Hexagonal Mo4ZnGaC2 from first principles

The starting structure is a calculated one from the Open Quantum Materials Database.

Method
Structure relaxed by r2SCAN in a DFT program. Relaxed separately: the hybrid HSE06 and PBEsol.

Computing times, on virtual CPUs of a shared AMD EPYC server
Method | k-points | One run
r2SCAN | 15×15×3 | 56 s on 1 CPU
PBEsol | 15×15×3 | 45 s on 1 CPU
r2SCAN+rVV10 | 15×15×3 | 58 s on 1 CPU
HSE06 | 12×12×3 | 59 s on 6 CPUs
One run is the wall time to compute the 8-atom cell from scratch, at fixed geometry with those k-points, plus any analysis of its bands, orbitals and charges, which differs between methods.

The formation energy's elemental references include diamond-cubic C. The resistivity is only the part that phonons cause in a perfect, ordered crystal, by the Boltzmann equation with harmonic phonons and no thermal expansion. In tests, half of 74 compounds measured 1.1 to 2 times r2SCAN's value, or 1.2 to 2.1 times PBEsol's, in part from their defects. A quarter measured more, carbides often several times as much, and a few about a third less than was computed. The mean over directions is the inverse of the mean conductivity, and is near a polycrystal's value. HSE06 tends to make a metal's bands too wide and its moments too large, so a GGA is often nearer to measurement.

Structure
data_Mo4ZnGaC2
_symmetry_space_group_name_H-M 'P-6m2'
_symmetry_Int_Tables_number 187
_cell_length_a 3.04
_cell_length_b 3.04
_cell_length_c 13.187
_cell_angle_alpha 90
_cell_angle_beta 90
_cell_angle_gamma 120
loop_
_atom_site_label
_atom_site_fract_x
_atom_site_fract_y
_atom_site_fract_z
C1 0.3333 0.6667 0.2508
Zn1 0.6667 0.3333 0
Ga1 0 0 0.5
Mo1 0.6667 0.3333 0.3412
Mo2 0 0 0.1637

Stability
At 0 K, r2SCAN finds no imaginary vibration in a supercell of 400 atoms.

Properties
Method | Formation energy (eV/atom) | Volume per atom (Å³) | Resistivity from phonons at 300 K (mean over directions), in μΩ cm | Bulk modulus (GPa)
r2SCAN | −0.099 | 13.19 | 25.7 | n/a
HSE06 | −0.088 | 13.06 | n/a | n/a
PBEsol | −0.131 | 12.97 | 24.4 | 205

It has no band gap in r2SCAN, and the states at the Fermi level are mainly Mo d. It has none in HSE06 either.